Lu2Pb2O7 (C2/m)

This crystal was derived from Lu2Si2O7 (C2/m) by replacing Si by Pb.

We optimised the atoms and lattice with plane-wave PBEsol in our DFT code, keeping the symmetry. We then ran the hybrid HSE06@PBE (GPAW) on the result. For comparison we relaxed it with the machine-learned potential SevenNet-l3i5 and r2SCAN+rVV10 (our DFT code).

Computing times, on virtual CPUs of a shared Intel Xeon (Granite Rapids) server
Method | k-points | One run
PBEsol (our DFT code) | 5×5×6 | 2.4 min on 1 CPU
r2SCAN+rVV10 (our DFT code) | 5×5×6 | 83 s on 1 CPU
HSE06@PBE (GPAW) | 3×3×3 | not given
SevenNet-l3i5 | n/a | under 1 s on 1 CPU
One run is the wall time to compute the 11-atom cell from scratch, at fixed geometry with those k-points, plus any analysis of its bands, orbitals and charges, which differs between methods.

A machine-learned potential finds that this structure, once disturbed, distorts and gains at least 58 meV per atom. Spin-orbit coupling is left out of the properties listed below, though the crystal holds Pb.

The crystal is monoclinic (C2/m). Its primitive cell in extended XYZ format, in Å:
11
Lattice="3.4691 -4.8067 -0.0572 3.4691 4.8067 -0.0572 -1.1066 0 5.4758" pbc="T T T"
O 1.449 -1.761 1.004
O 4.383 -1.761 4.358
O 4.383 1.761 4.358
O 1.449 1.761 1.004
O -0.553 0 2.738
O 2.268 0 4.03
O 3.563 0 1.331
Pb 4.486 0 3.273
Pb 1.346 0 2.089
Lu 3.469 1.819 -0.057
Lu 3.469 -1.819 -0.057

Lu has 6 O at 2.15 to 2.29 Å; Pb has 5 O at 2.01 to 2.34 Å.

Property | PBEsol | HSE06@PBE | SevenNet-l3i5 | r2SCAN+rVV10
Band gap (eV) | 1.06 | 2.58 | n/a | 1.56
Formation energy (eV/atom) | −1.997 | n/a | −2.029 | −2.193
Volume per atom (Å³) | 16.55 | n/a | 16.99 | 16.38
Bulk modulus (GPa) | 97 | n/a | 86 | n/a
Harmonic-mean electron mass (m_e) | 0.301 | n/a | n/a | 0.339
Shear modulus (GPa) | 24 | n/a | 19 | n/a

In PBEsol the gap is indirect; the valence edge is mainly O p; the conduction edge is mainly O p and Pb s.

At 0 K, PBEsol finds it unstable, with imaginary vibration at the zone centre (down to 144i cm⁻¹).